Relaxed structures: TiSnS2Se2

In TiSnS2Se2, a fraction x of the S atoms was replaced by Te. Every composition used one cell of 12 atoms with 4 of these sites, and the atoms and the lattice relaxed.

TiSnS2Se2 (C2), relaxed in r2SCAN (our DFT code):
{"group": "C2", "cell": {"a": 8.132, "b": 10.365, "c": 5.736, "beta": 134.26}, "sites": [["S", "4c", 0.2333, 0.1328, 0.9745], ["Se", "4c", 0.238, 0.3699, 0.4779], ["Sn", "2a", 0, 0.0001, 0], ["Ti", "2b", 0, 0.2445, 0.5]]}

TiSnS2Se2 (C2), relaxed in PBEsol (our DFT code):
{"group": "C2", "cell": {"a": 7.852, "b": 10.346, "c": 5.557, "beta": 134.36}, "sites": [["S", "4c", 0.2498, 0.1342, 0.9905], ["Se", "4c", 0.2364, 0.3687, 0.4597], ["Sn", "2a", 0, 0, 0], ["Ti", "2b", 0, 0.2441, 0.5]]}

TiSnS2Se2 (C2), relaxed in LDA (CP2K):
{"group": "C2", "cell": {"a": 7.607, "b": 10.324, "c": 5.408, "beta": 134.51}, "sites": [["S", "4c", 0.2405, 0.3661, 0.0025], ["Se", "4c", 0.2158, 0.6311, 0.4527], ["Sn", "2a", 0, 0.9988, 0], ["Ti", "2b", 0, 0.2568, 0.5]]}

Ti2Sn2TeS3Se4 (P1), relaxed in PBEsol (our DFT code):
12
Lattice="4.0354 -5.2938 -0.0146 3.9449 5.2195 0.0456 0.0314 0.0481 8.0085" pbc="T T T"
Se 5.86 1.275 0.063
Te 3.905 -1.477 1.78
Ti 2.14 2.564 2.012
S 4.003 3.84 2.055
Sn 3.984 0.025 4.092
Se 1.83 1.412 4.079
Se 6.143 1.402 4.062
Ti 2.028 -2.549 6.033
S 3.926 -1.343 6.124
S 4.015 3.812 6.066
Se 2.131 1.48 7.909
Sn 3.993 5.231 8.039

TiSnTeSSe2 (P1), relaxed in r2SCAN (our DFT code):
12
Lattice="4.2865 -5.4626 -0.1018 4.0786 5.2985 0.0457 -0.0539 0.1123 8.4366" pbc="T T T"
Sn 8.355 -0.167 -0.008
Se 2.108 1.438 0.089
Te 4.142 -1.531 1.936
S 4.003 3.967 2.139
Ti 2.154 2.658 2.151
Sn 4.145 -0.029 4.238
Se 2.019 1.395 4.193
Se 6.264 1.412 4.28
Te 4.011 3.905 6.228
Ti 2.231 -2.667 6.296
S 4.08 -1.357 6.284
Se 6.175 1.369 8.384

TiSnTeSSe2 (P1), relaxed in PBEsol (our DFT code):
12
Lattice="4.0935 -5.4736 -0.0883 3.8926 5.3075 0.0303 -0.0562 0.0948 8.0698" pbc="T T T"
Sn 0.004 -0.004 0.048
Se 5.858 1.263 0.01
Te 3.852 -1.587 1.771
Ti 2.063 2.661 2.051
S 3.881 3.987 2.141
Se 6.083 1.426 3.995
Sn 3.969 -0.039 4.054
Se 1.837 1.394 4.074
Te 3.724 3.851 5.866
Ti 2.135 -2.682 6.027
S 3.953 -1.356 6.117
Se 2.062 1.557 8.059

TiSnTeSSe2 (P1), relaxed in LDA (CP2K):
12
Lattice="3.994 -5.4458 -0.0834 3.8166 5.2949 0.0445 -0.0365 0.1043 7.8981" pbc="T T T"
Se 5.697 1.263 0.049
Sn 0.005 0.006 0.062
Te 3.756 -1.542 1.722
Ti 2.026 2.649 2.011
S 3.834 3.962 2.128
Se 5.983 1.432 3.89
Sn 3.892 -0.017 3.991
Se 1.773 1.391 4.018
Te 3.649 3.88 5.735
Ti 2.096 -2.669 5.896
S 3.904 -1.356 6.013
Se 2.06 1.56 7.858

Ti2Sn2Te3SSe4 (P1), relaxed in PBEsol (our DFT code):
12
Lattice="4.1241 -5.4319 -0.0024 3.9785 5.3139 0.027 0.027 0.0227 8.3157" pbc="T T T"
Sn 3.977 5.258 0.079
Se 6.047 1.375 0.169
Te 4.022 -1.523 1.87
Ti 2.166 2.622 2.061
S 4.008 3.925 2.124
Se 1.912 1.428 4.111
Se 6.244 1.456 4.14
Sn 4.086 0.032 4.161
Te 3.811 3.819 6.062
Ti 5.996 2.409 6.306
Te 4.082 -1.35 6.562
Se 2.123 1.458 8.298

TiSnTe2Se2 (C2), relaxed in r2SCAN (our DFT code):
{"group": "C2", "cell": {"a": 8.593, "b": 10.996, "c": 6.077, "beta": 133.92}, "sites": [["Se", "4c", 0.238, 0.8647, 0.9822], ["Sn", "2a", 0, 0.9982, 0], ["Te", "4c", 0.2373, 0.6304, 0.4646], ["Ti", "2b", 0, 0.7617, 0.5]]}

TiSnTe2Se2 (C2), relaxed in PBEsol (our DFT code):
{"group": "C2", "cell": {"a": 8.153, "b": 10.907, "c": 5.835, "beta": 133.93}, "sites": [["Se", "4c", 0.2451, 0.6381, 0.0104], ["Sn", "2a", 0, 0.0019, 0], ["Te", "4c", 0.2076, 0.3689, 0.4397], ["Ti", "2b", 0, 0.7343, 0.5]]}

TiSnTe2Se2 (C2), relaxed in LDA (CP2K):
{"group": "C2", "cell": {"a": 8.033, "b": 10.831, "c": 5.739, "beta": 133.63}, "sites": [["Se", "4c", 0.2446, 0.6375, 0.0151], ["Sn", "2a", 0, 0.0038, 0], ["Te", "4c", 0.208, 0.369, 0.4416], ["Ti", "2b", 0, 0.7332, 0.5]]}
